Relaxed structures: Hf4AuZnC2

One point defect at a time was put into Hf4AuZnC2: Zn vacancy; Hf vacancy (site 1 of 2); Zn-on-Hf antisite (site 1 of 2). The perfect cell has 32 atoms. Its lattice was held, and the atoms relaxed.

A neutral Zn vacancy in Hf4AuZnC2 (P-6m2), 32-atom cell, relaxed in r2SCAN:
{"group": "P-6m2", "cell": {"a": 6.541, "c": 14.103}, "sites": [["Au", "1a", 0, 0, 0], ["Au", "3j", 0.5016, 0.0031, 0], ["C", "2h", "1/3", "2/3", 0.2524], ["C", "6n", 0.3341, 0.1671, 0.2523], ["Hf", "2g", 0, 0, 0.3399], ["Hf", "2i", "2/3", "1/3", 0.1624], ["Hf", "6n", 0.0044, 0.5022, 0.342], ["Hf", "6n", 0.1667, 0.3334, 0.1607], ["Zn", "3k", 0.1571, 0.3141, 0.5]]}

A neutral Zn vacancy in Hf4AuZnC2 (P-6m2), 32-atom cell, relaxed in PBEsol:
{"group": "P-6m2", "cell": {"a": 6.481, "c": 14.044}, "sites": [["Au", "1a", 0, 0, 0], ["Au", "3j", 0.5014, 0.0028, 0], ["C", "2h", "1/3", "2/3", 0.2519], ["C", "6n", 0.3344, 0.1672, 0.2522], ["Hf", "2g", 0, 0, 0.3397], ["Hf", "2i", "2/3", "1/3", 0.1622], ["Hf", "6n", 0.0044, 0.5022, 0.3419], ["Hf", "6n", 0.1667, 0.3334, 0.1607], ["Zn", "3k", 0.1578, 0.3156, 0.5]]}

A neutral Hf vacancy (site 1 of 2) in Hf4AuZnC2 (P-6m2), 32-atom cell, relaxed in r2SCAN:
{"group": "P3m1", "cell": {"a": 6.541, "c": 14.103}, "sites": [["Au", "1a", 0, 0, 0.0034], ["Au", "3d", 0.0141, 0.5071, 0], ["C", "1b", "1/3", "2/3", 0.2527], ["C", "1b", "1/3", "2/3", 0.7521], ["C", "3d", 0.3322, 0.1661, 0.7511], ["C", "3d", 0.349, 0.1745, 0.2442], ["Hf", "1a", 0, 0, 0.6579], ["Hf", "1c", "2/3", "1/3", 0.1475], ["Hf", "1c", "2/3", "1/3", 0.8446], ["Hf", "3d", 0.1625, 0.325, 0.1626], ["Hf", "3d", 0.1659, 0.3317, 0.841], ["Hf", "3d", 0.5017, 0.0033, 0.6629], ["Hf", "3d", 0.5061, 0.0121, 0.3341], ["Zn", "1c", "2/3", "1/3", 0.5], ["Zn", "3d", 0.1935, 0.387, 0.5051]]}

A neutral Hf vacancy (site 1 of 2) in Hf4AuZnC2 (P-6m2), 32-atom cell, relaxed in PBEsol:
{"group": "P3m1", "cell": {"a": 6.481, "c": 14.044}, "sites": [["Au", "1a", 0, 0, 0.0026], ["Au", "3d", 0.0146, 0.5073, 0], ["C", "1b", "1/3", "2/3", 0.2525], ["C", "1b", "1/3", "2/3", 0.7513], ["C", "3d", 0.3325, 0.1662, 0.7511], ["C", "3d", 0.348, 0.174, 0.2445], ["Hf", "1a", 0, 0, 0.6583], ["Hf", "1c", "2/3", "1/3", 0.1479], ["Hf", "1c", "2/3", "1/3", 0.8443], ["Hf", "3d", 0.1631, 0.3262, 0.1629], ["Hf", "3d", 0.1659, 0.3317, 0.8409], ["Hf", "3d", 0.5018, 0.0036, 0.6628], ["Hf", "3d", 0.5058, 0.0115, 0.3347], ["Zn", "1c", "2/3", "1/3", 0.5001], ["Zn", "3d", 0.1898, 0.3796, 0.5046]]}

A neutral Zn-on-Hf antisite (site 1 of 2) in Hf4AuZnC2 (P-6m2), 32-atom cell, relaxed in r2SCAN:
{"group": "P3m1", "cell": {"a": 6.541, "c": 14.103}, "sites": [["Au", "1a", 0, 0, 0.0017], ["Au", "3d", 0.0071, 0.5036, 0.0009], ["C", "1b", "1/3", "2/3", 0.2545], ["C", "1b", "1/3", "2/3", 0.7468], ["C", "3d", 0.3351, 0.1676, 0.7501], ["C", "3d", 0.3424, 0.1712, 0.2479], ["Hf", "1a", 0, 0, 0.6644], ["Hf", "1c", "2/3", "1/3", 0.1545], ["Hf", "1c", "2/3", "1/3", 0.8419], ["Hf", "3d", 0.165, 0.3299, 0.1626], ["Hf", "3d", 0.1675, 0.335, 0.8404], ["Hf", "3d", 0.5012, 0.0025, 0.6588], ["Hf", "3d", 0.5029, 0.0059, 0.3398], ["Zn", "1a", 0, 0, 0.3354], ["Zn", "1c", "2/3", "1/3", 0.5004], ["Zn", "3d", 0.1543, 0.3085, 0.4997]]}

A neutral Zn-on-Hf antisite (site 1 of 2) in Hf4AuZnC2 (P-6m2), 32-atom cell, relaxed in PBEsol:
{"group": "P3m1", "cell": {"a": 6.481, "c": 14.044}, "sites": [["Au", "1a", 0, 0, 0.0011], ["Au", "3d", 0.0073, 0.5036, 0.0011], ["C", "1b", "1/3", "2/3", 0.2542], ["C", "1b", "1/3", "2/3", 0.7468], ["C", "3d", 0.3353, 0.1677, 0.7501], ["C", "3d", 0.3416, 0.1708, 0.2485], ["Hf", "1a", 0, 0, 0.6646], ["Hf", "1c", "2/3", "1/3", 0.1548], ["Hf", "1c", "2/3", "1/3", 0.8417], ["Hf", "3d", 0.1656, 0.3311, 0.1627], ["Hf", "3d", 0.1674, 0.3348, 0.8401], ["Hf", "3d", 0.5013, 0.0026, 0.6589], ["Hf", "3d", 0.5028, 0.0056, 0.34], ["Zn", "1a", 0, 0, 0.3327], ["Zn", "1c", "2/3", "1/3", 0.5005], ["Zn", "3d", 0.1526, 0.3052, 0.4998]]}
